Computed properties of Cr3Pb (Pm-3n)

Cr3Pb was built from Cr3Si (Pm-3n) by replacing Si by Pb.

We optimised the atoms and lattice with plane-wave PBEsol, keeping the symmetry. For comparison we relaxed it with the machine-learned potential MACE-MPA-0 and r2SCAN.

Computing times, on virtual CPUs of a shared Intel Xeon (Granite Rapids) server
Method | k-points | One run
PBEsol | 8×8×8 | 56 s on 1 CPU
r2SCAN | 8×8×8 | 44 s on 1 CPU
MACE-MPA-0 | n/a | under 1 s on 1 CPU
One run is the wall time to compute the 8-atom cell from scratch, at fixed geometry with those k-points, plus any analysis of its bands, orbitals and charges, which differs between methods.

PBEsol: This metal's shear constants change too much with the k-mesh or smearing to give. The properties listed below are for a state without spin. A further run found that under PBEsol a magnetic state lies lower, so the missing moment comes from the set-up and isn't that functional's prediction. The density of states is a broadened average over interpolated bands, and can be 20% or more from the value at the Fermi level itself.

The crystal is cubic (Pm-3n). Its primitive cell in fractional coordinates:
a, b, c = 4.804, 4.804, 4.804 Å; α, β, γ = 90°, 90°, 90°
Pb 0.5 0.5 0.5
Pb 0 0 0
Cr 0 0.5 0.25
Cr 0 0.5 0.75
Cr 0.5 0.75 0
Cr 0.5 0.25 0
Cr 0.75 0 0.5
Cr 0.25 0 0.5

At 0 K, PBEsol finds no imaginary vibration at the zone centre, though MACE-MPA-0 finds it unstable, with imaginary vibration in a supercell of 64 atoms (down to 41i cm⁻¹). In PBEsol it is unstable against its elements, as long as it has no moment.

Formation energy (eV/atom): PBEsol gives 0.625, MACE-MPA-0 gives 0.650, r2SCAN gives 0.869
Volume per atom (Å³): PBEsol gives 13.86, MACE-MPA-0 gives 14.86, r2SCAN gives 14.07
Bulk modulus (GPa): PBEsol gives 203, MACE-MPA-0 gives 141, r2SCAN gives 200
Density of states at E_F (states/eV per atom): PBEsol gives 1.05, r2SCAN gives 1.05
Highest phonon at Γ (cm⁻¹): PBEsol gives 266, MACE-MPA-0 gives 187, r2SCAN gives 261

It has no band gap in PBEsol, and the states at the Fermi level are mainly Cr d.